Relaxed structures: Ge5Si

One point defect at a time was put into Ge5Si: Ge vacancy (site 1 of 5); Si interstitial. The perfect cell has 72 atoms. Its lattice was held, and the atoms relaxed.

Ge5Si (P2/m), relaxed in r2SCAN:
{"group": "P2/m", "cell": {"a": 6.892, "b": 3.983, "c": 9.748, "beta": 90.03}, "sites": [["Ge", "2m", 0.0034, 0, 0.8738], ["Ge", "2m", 0.3343, 0, 0.5459], ["Ge", "2n", 0.1674, 0.5, 0.2096], ["Ge", "2n", 0.1676, 0.5, 0.4604], ["Ge", "2n", 0.4963, 0.5, 0.8739], ["Si", "2m", 0.3339, 0, 0.7928]]}

A neutral Ge vacancy (site 1 of 5) in Ge5Si (P2/m), 72-atom cell, relaxed in r2SCAN:
71
Lattice="-6.8899 0 -9.7466 6.8944 0 -9.7498 0 -11.9484 0" pbc="T T T"
Ge -0.032 -7.97 -18.267
Ge -0.032 -3.979 -18.267
Ge -0.033 0 -18.266
Ge 1.143 -9.955 -17.456
Ge 1.144 -5.974 -17.458
Ge 1.143 -1.993 -17.456
Ge -2.28 0 -15.055
Ge 1.149 -9.962 -15.008
Ge -2.286 -7.99 -15.038
Ge 1.163 -5.974 -15.006
Ge -2.286 -3.958 -15.038
Ge 1.149 -1.986 -15.008
Ge 2.303 -7.97 -14.173
Ge -1.153 -5.974 -14.233
Ge 2.303 -3.978 -14.173
Ge 2.298 0 -14.172
Ge -1.13 -9.986 -14.135
Ge -1.13 -1.962 -14.135
Si -4.559 -7.994 -11.77
Si 2.31 -7.958 -11.758
Ge -1.159 -5.974 -11.793
Si -4.559 -3.955 -11.77
Si 2.31 -3.99 -11.758
Si -4.569 0 -11.758
Si 2.152 0 -11.78
Ge -0.972 -10.173 -11.65
Ge -0.972 -1.775 -11.65
Ge -3.385 -9.982 -10.985
Ge 3.367 -9.994 -10.989
Ge 0.025 -7.995 -10.976
Ge -3.478 -5.974 -10.984
Ge 3.444 -5.974 -10.968
Ge 0.025 -3.954 -10.976
Ge -3.385 -1.967 -10.985
Ge 3.367 -1.955 -10.989
Ge -0.106 0 -8.795
Ge -3.434 -9.962 -8.522
Ge 3.443 -9.964 -8.523
Ge -0.019 -7.964 -8.517
Ge -3.425 -5.974 -8.519
Ge 3.477 -5.974 -8.497
Ge -0.019 -3.985 -8.517
Ge -3.434 -1.986 -8.522
Ge 3.443 -1.984 -8.523
Ge 1.099 -10.015 -7.769
Ge 1.099 -1.933 -7.769
Si -2.299 0 -7.758
Si -2.307 -7.969 -7.738
Si 4.582 -7.984 -7.717
Ge 1.155 -5.974 -7.696
Si -2.307 -3.979 -7.738
Si 4.582 -3.965 -7.717
Si 4.579 0 -7.725
Ge 1.147 -9.979 -5.292
Ge -2.306 -7.963 -5.325
Ge 1.169 -5.974 -5.25
Ge -2.306 -3.986 -5.325
Ge 1.147 -1.97 -5.292
Ge -2.287 0 -5.339
Ge -1.161 -9.958 -4.498
Ge -1.153 -5.974 -4.488
Ge -1.161 -1.99 -4.498
Ge 2.305 -7.983 -4.436
Ge 2.305 -3.965 -4.436
Ge 2.313 0 -4.427
Ge -1.174 -9.971 -2.049
Ge -1.126 -5.974 -2.039
Ge -1.174 -1.977 -2.049
Ge 0.032 -7.984 -1.235
Ge 0.032 -3.964 -1.235
Ge 0.025 0 -1.234

A neutral Ge vacancy (site 1 of 5) in Ge5Si (P2/m), 72-atom cell, relaxed in PBEsol:
71
Lattice="-6.8849 0 -9.7408 6.8915 0 -9.7455 0 -11.9466 0" pbc="T T T"
Ge -0.029 -7.97 -18.257
Ge -0.029 -3.976 -18.257
Ge -0.034 0 -18.259
Ge 1.156 -9.957 -17.443
Ge 1.151 -5.973 -17.445
Ge 1.156 -1.989 -17.443
Ge 1.144 -9.968 -14.994
Ge -2.28 -7.996 -15.022
Ge 1.162 -5.973 -14.994
Ge -2.28 -3.95 -15.022
Ge 1.144 -1.978 -14.994
Ge -2.269 0 -15.05
Ge 2.303 -7.974 -14.157
Ge -1.156 -5.973 -14.222
Ge 2.303 -3.973 -14.157
Ge -1.13 -9.989 -14.1
Ge -1.13 -1.957 -14.1
Ge 2.294 0 -14.123
Si -4.55 -8.001 -11.766
Ge -1.154 -5.973 -11.781
Si -4.55 -3.945 -11.766
Si 2.302 -7.962 -11.744
Si 2.302 -3.985 -11.744
Si -4.56 0 -11.748
Si 2.028 0 -11.717
Ge -0.914 -10.307 -11.611
Ge -0.914 -1.639 -11.611
Ge -3.351 -9.985 -10.991
Ge 3.346 -10.01 -10.986
Ge 0.007 -8.031 -10.986
Ge -3.478 -5.973 -10.983
Ge 3.443 -5.973 -10.956
Ge 0.007 -3.916 -10.986
Ge -3.351 -1.962 -10.991
Ge 3.346 -1.937 -10.986
Ge -0.086 0 -8.9
Ge -3.42 -9.968 -8.528
Ge 3.438 -9.96 -8.521
Ge -0.015 -7.97 -8.525
Ge -3.42 -5.973 -8.518
Ge 3.483 -5.973 -8.487
Ge -0.015 -3.977 -8.525
Ge -3.42 -1.979 -8.528
Ge 3.438 -1.987 -8.521
Ge 1.09 -10.031 -7.773
Ge 1.09 -1.916 -7.773
Si -2.265 0 -7.768
Si -2.3 -7.971 -7.739
Si 4.583 -7.987 -7.706
Ge 1.155 -5.973 -7.701
Si -2.3 -3.976 -7.739
Si 4.583 -3.96 -7.706
Si 4.573 0 -7.723
Ge 1.145 -9.983 -5.297
Ge -2.31 -7.962 -5.329
Ge 1.169 -5.973 -5.254
Ge -2.31 -3.985 -5.329
Ge 1.145 -1.964 -5.297
Ge -2.299 0 -5.343
Ge -1.161 -9.959 -4.495
Ge -1.151 -5.973 -4.488
Ge -1.161 -1.988 -4.495
Ge 2.302 -7.985 -4.436
Ge 2.302 -3.961 -4.436
Ge 2.318 0 -4.421
Ge -1.192 -9.973 -2.048
Ge -1.126 -5.973 -2.039
Ge -1.192 -1.974 -2.048
Ge 0.038 -7.99 -1.233
Ge 0.038 -3.957 -1.233
Ge 0.028 0 -1.235

A neutral Si interstitial in Ge5Si (P2/m), 72-atom cell, relaxed in r2SCAN:
73
Lattice="-6.8899 0 -9.7466 6.8944 0 -9.7498 0 -11.9484 0" pbc="T T T"
Ge -0.015 -11.921 -18.3
Ge 0.013 -7.986 -18.338
Ge 0.013 -3.908 -18.338
Ge 1.188 -9.96 -17.471
Ge 1.262 -5.947 -17.49
Ge 1.188 -1.934 -17.471
Si -1.132 -5.947 -16.712
Ge -2.289 -11.921 -15.09
Ge -2.319 -7.98 -15.056
Ge -2.319 -3.914 -15.056
Ge 1.176 -9.938 -15.032
Ge 1.236 -5.947 -14.984
Ge 1.176 -1.956 -15.032
Ge 2.322 -11.921 -14.2
Ge -1.123 -9.954 -14.243
Ge 2.344 -7.975 -14.188
Ge -1.124 -5.947 -14.176
Ge 2.344 -3.919 -14.188
Ge -1.123 -1.94 -14.243
Si -4.574 -11.921 -11.786
Si 2.312 -11.921 -11.797
Ge -1.136 -9.936 -11.802
Si 2.319 -7.957 -11.79
Si -4.574 -7.943 -11.79
Si -4.574 -3.951 -11.79
Si 2.319 -3.936 -11.79
Ge -1.136 -1.958 -11.802
Ge -1.12 -5.947 -11.712
Ge 0.044 -11.921 -10.992
Ge -3.456 -9.932 -11
Ge 3.437 -9.942 -11.004
Ge 0.052 -7.963 -10.979
Ge -3.463 -5.947 -11.009
Ge 3.423 -5.947 -11.047
Ge 0.052 -3.931 -10.979
Ge -3.456 -1.962 -11
Ge 3.437 -1.952 -11.004
Ge -3.3 -5.947 -8.568
Ge 3.403 -5.947 -8.593
Ge -0.013 -11.921 -8.539
Ge 3.478 -9.969 -8.547
Ge -3.399 -9.936 -8.547
Ge -0.006 -7.966 -8.527
Ge -0.006 -3.928 -8.527
Ge -3.399 -1.958 -8.547
Ge 3.478 -1.925 -8.547
Si -2.287 -11.921 -7.756
Si 4.583 -7.938 -7.768
Si 4.583 -3.956 -7.768
Si 4.613 -11.921 -7.745
Ge 1.174 -9.947 -7.713
Si -2.271 -7.964 -7.747
Ge 1.111 -5.947 -7.721
Si -2.271 -3.93 -7.747
Ge 1.174 -1.947 -7.713
Ge -2.3 -11.921 -5.356
Ge 1.169 -9.944 -5.274
Ge -2.277 -7.945 -5.347
Ge 1.16 -5.947 -5.281
Ge -2.277 -3.949 -5.347
Ge 1.169 -1.95 -5.274
Ge -1.143 -9.94 -4.52
Ge -1.146 -5.947 -4.517
Ge -1.143 -1.953 -4.52
Ge 2.326 -11.921 -4.44
Ge 2.281 -7.942 -4.436
Ge 2.281 -3.952 -4.436
Ge -1.145 -9.941 -2.078
Ge -1.146 -5.947 -2.078
Ge -1.145 -1.952 -2.078
Ge 0.038 -11.921 -1.258
Ge 0.036 -7.943 -1.299
Ge 0.036 -3.951 -1.299

A neutral Si interstitial in Ge5Si (P2/m), 72-atom cell, relaxed in PBEsol:
73
Lattice="-6.8849 0 -9.7408 6.8915 0 -9.7455 0 -11.9466 0" pbc="T T T"
Ge -0.013 -11.919 -18.292
Ge 0.014 -7.98 -18.324
Ge 0.014 -3.912 -18.324
Ge 1.189 -9.959 -17.461
Ge 1.28 -5.946 -17.497
Ge 1.189 -1.933 -17.461
Si -1.119 -5.946 -16.68
Ge -2.291 -11.919 -15.086
Ge -2.316 -7.977 -15.052
Ge -2.316 -3.915 -15.052
Ge 1.178 -9.94 -15.022
Ge 1.219 -5.946 -14.985
Ge 1.178 -1.952 -15.022
Ge 2.324 -11.919 -14.191
Ge -1.122 -9.953 -14.241
Ge 2.336 -7.971 -14.185
Ge 2.336 -3.921 -14.185
Ge -1.122 -1.939 -14.241
Ge -1.134 -5.946 -14.14
Si -4.571 -11.919 -11.777
Si 2.31 -11.919 -11.792
Ge -1.136 -9.934 -11.799
Si 2.32 -7.951 -11.787
Si -4.571 -7.946 -11.782
Si -4.571 -3.947 -11.782
Si 2.32 -3.941 -11.787
Ge -1.136 -1.958 -11.799
Ge -1.117 -5.946 -11.681
Ge 0.045 -11.919 -10.991
Ge -3.454 -9.931 -10.994
Ge 3.435 -9.938 -11.005
Ge 0.059 -7.967 -10.972
Ge -3.468 -5.946 -11.005
Ge 3.427 -5.946 -11.039
Ge 0.059 -3.925 -10.972
Ge -3.454 -1.961 -10.994
Ge 3.435 -1.954 -11.005
Ge -3.276 -5.946 -8.566
Ge 3.414 -5.946 -8.582
Ge -0.017 -11.919 -8.538
Ge 3.473 -9.971 -8.548
Ge -3.395 -9.934 -8.542
Ge 0.001 -7.965 -8.521
Ge 0.001 -3.927 -8.521
Ge -3.395 -1.958 -8.542
Ge 3.473 -1.921 -8.548
Si -2.288 -11.919 -7.752
Si 4.579 -7.95 -7.766
Si 4.579 -3.942 -7.766
Si 4.611 -11.919 -7.744
Ge 1.174 -9.949 -7.708
Si -2.263 -7.965 -7.743
Ge 1.119 -5.946 -7.712
Si -2.263 -3.927 -7.743
Ge 1.174 -1.943 -7.708
Ge -2.299 -11.919 -5.356
Ge 1.169 -9.942 -5.269
Ge -2.279 -7.939 -5.345
Ge 1.16 -5.946 -5.274
Ge -2.279 -3.953 -5.345
Ge 1.169 -1.95 -5.269
Ge -1.145 -9.937 -4.52
Ge -1.146 -5.946 -4.516
Ge -1.145 -1.955 -4.52
Ge 2.323 -11.919 -4.434
Ge 2.28 -7.941 -4.433
Ge 2.28 -3.951 -4.433
Ge -1.144 -9.94 -2.079
Ge -1.143 -5.946 -2.079
Ge -1.144 -1.952 -2.079
Ge 0.038 -11.919 -1.259
Ge 0.035 -7.942 -1.297
Ge 0.035 -3.95 -1.297
